Relaxed structures: Ca2SnZrO6

Hydrostatic pressure was applied to Ca2SnZrO6. The atoms and the lattice relaxed at each pressure.

Ca2SnZrO6 (Fm-3m), unstable to distortion according to a learned potential, relaxed in PBEsol (Quantum ESPRESSO):
{"group": "Fm-3m", "cell": {"a": 8.114}, "sites": [["Ca", "8c", 0.25, 0.25, 0.25], ["O", "24e", 0, 0, 0.2486], ["Sn", "4a", 0, 0, 0], ["Zr", "4b", 0, 0, 0.5]]}

Ca2SnZrO6 (Fm-3m), at 5 GPa, relaxed in PBEsol (Quantum ESPRESSO):
{"group": "Fm-3m", "cell": {"a": 8.038}, "sites": [["Ca", "8c", 0.25, 0.25, 0.25], ["O", "24e", 0, 0, 0.2485], ["Sn", "4a", 0, 0, 0], ["Zr", "4b", 0, 0, 0.5]]}

Ca2SnZrO6 (Fm-3m), at 10 GPa, relaxed in PBEsol (Quantum ESPRESSO):
{"group": "Fm-3m", "cell": {"a": 7.971}, "sites": [["Ca", "8c", 0.25, 0.25, 0.25], ["O", "24e", 0, 0, 0.2485], ["Sn", "4a", 0, 0, 0], ["Zr", "4b", 0, 0, 0.5]]}

Ca2SnZrO6 (Fm-3m), at 15 GPa, relaxed in PBEsol (Quantum ESPRESSO):
{"group": "Fm-3m", "cell": {"a": 7.91}, "sites": [["Ca", "8c", 0.25, 0.25, 0.25], ["O", "24e", 0, 0, 0.2484], ["Sn", "4a", 0, 0, 0], ["Zr", "4b", 0, 0, 0.5]]}

Ca2SnZrO6 (Fm-3m), at 20 GPa, relaxed in PBEsol (Quantum ESPRESSO):
{"group": "Fm-3m", "cell": {"a": 7.855}, "sites": [["Ca", "8c", 0.25, 0.25, 0.25], ["O", "24e", 0, 0, 0.2484], ["Sn", "4a", 0, 0, 0], ["Zr", "4b", 0, 0, 0.5]]}
